Relaxed structures: Y6ScInN8

In Y6ScInN8, one Y atom in 12 (site 2 of 3) was replaced by Zr or Ba. All runs used one cell of 32 atoms, in which the atoms and the lattice relaxed.

Zr substituting for Y (site 2 of 3) in Y6ScInN8 (C2/m), 1 in 12, relaxed in PBE (VASP):
32
Lattice="-0.0007 6.8147 -0.0001 0.5352 3.4074 -5.8901 -11.0936 -1.7025 0.0348" pbc="T T T"
Sc 0.532 3.409 -5.889
Sc -10.553 5.109 -5.854
N -6.403 5.045 -5.458
N -6.401 8.589 -5.457
Y -2.252 5.11 -5.13
Y -2.251 8.522 -5.13
N -9.319 6.813 -4.851
N -9.346 3.414 -4.841
Zr -5.151 3.408 -4.403
Y -5.145 6.816 -4.397
N -0.943 3.403 -4.074
N -0.973 6.815 -4.061
Y -8.05 1.705 -3.675
Y -8.049 5.108 -3.676
N -3.872 1.765 -3.324
N -3.877 5.048 -3.325
In 0.268 1.703 -2.944
In 0.265 5.111 -2.949
N -6.673 3.409 -2.641
N -6.748 6.817 -2.575
Y -2.51 3.41 -2.184
Y -2.496 6.817 -2.18
N -9.59 1.718 -1.767
N -9.588 5.103 -1.773
Y -5.412 1.705 -1.457
Y -5.412 5.111 -1.457
N -1.237 1.689 -1.029
N -1.238 5.126 -1.029
Y -8.308 -0.001 -0.721
Y -8.32 3.408 -0.726
N -4.096 3.406 -0.353
N -4.169 -0.001 -0.28

Ba substituting for Y (site 2 of 3) in Y6ScInN8 (C2/m), 1 in 12, spin-polarized, relaxed in PBE (VASP):
32
Lattice="-0.0018 6.9101 -0.0008 0.5443 3.4556 -5.981 -11.2661 -1.7246 0.038" pbc="T T T"
Sc 0.526 6.91 -5.979
Sc -10.719 1.731 -5.929
N -6.662 5.297 -5.644
N -6.648 8.527 -5.65
Y -2.244 5.192 -5.21
Y -2.245 8.629 -5.21
N -9.464 3.446 -4.91
N -9.513 6.929 -4.89
Ba -5.217 3.457 -4.472
Y -5.246 6.91 -4.488
N -0.937 6.906 -4.172
N -0.985 3.459 -4.143
Y -8.217 1.724 -3.725
Y -8.223 5.193 -3.728
N -3.76 1.641 -3.244
N -3.764 5.27 -3.243
In 0.273 1.733 -2.997
In -10.988 3.453 -2.959
N -6.841 6.912 -2.612
N -6.981 3.464 -2.521
Y -2.5 3.455 -2.204
Y -2.48 6.91 -2.213
N -9.778 1.711 -1.825
N -9.8 5.206 -1.814
Y -5.479 1.723 -1.489
Y -5.487 5.186 -1.489
N -1.214 1.755 -0.993
N -1.206 5.156 -0.998
Y -8.482 0.006 -0.749
Y -8.502 3.457 -0.746
N -4.061 -0.001 -0.485
N -4.185 3.454 -0.351
